Relaxed structures: CdTe

One point defect at a time was put into CdTe: Te vacancy; Cd vacancy. The perfect cell has 36 atoms. Its lattice was held, and the atoms relaxed.

A neutral Te vacancy in CdTe (P3m1), 36-atom cell, relaxed in PBEsol (VASP):
35
Lattice="0 7.9421 7.5201 -6.8781 3.9711 -7.5201 -6.8781 -3.9711 7.5201" pbc="T T T"
Te -9.175 2.645 -4.769
Te -4.617 2.704 -4.562
Te -6.845 6.562 -4.562
Cd -4.939 5.091 -2.907
Te -6.97 1.395 -1.008
Te -9.155 5.179 -1.008
Te -11.561 1.267 -0.939
Te -2.461 1.482 -0.863
Te -6.825 9.041 -0.863
Cd -4.849 3.247 -0.429
Cd -6.49 6.09 -0.429
Cd -9.31 2.567 0.151
Te -4.649 2.72 2.512
Te -6.847 6.527 2.512
Te -6.865 -1.272 2.824
Te -11.412 6.604 2.824
Te -2.242 6.648 2.904
Te -9.466 2.477 3.024
Cd -6.926 1.455 3.646
Cd -9.08 5.188 3.646
Cd -2.413 1.358 3.656
Cd -4.644 5.261 3.693
Cd -6.908 9.144 3.656
Te -6.754 1.286 6.528
Te -4.563 5.307 6.508
Te -9.142 5.421 6.528
Cd -2.254 6.64 7.449
Cd -4.462 2.665 7.526
Cd -6.801 6.716 7.526
Cd -6.935 -1.366 7.624
Cd -11.528 6.59 7.624
Cd -8.52 3.023 7.741
Cd -4.579 5.298 11.263
Cd -6.812 1.31 11.37
Cd -9.15 5.359 11.37
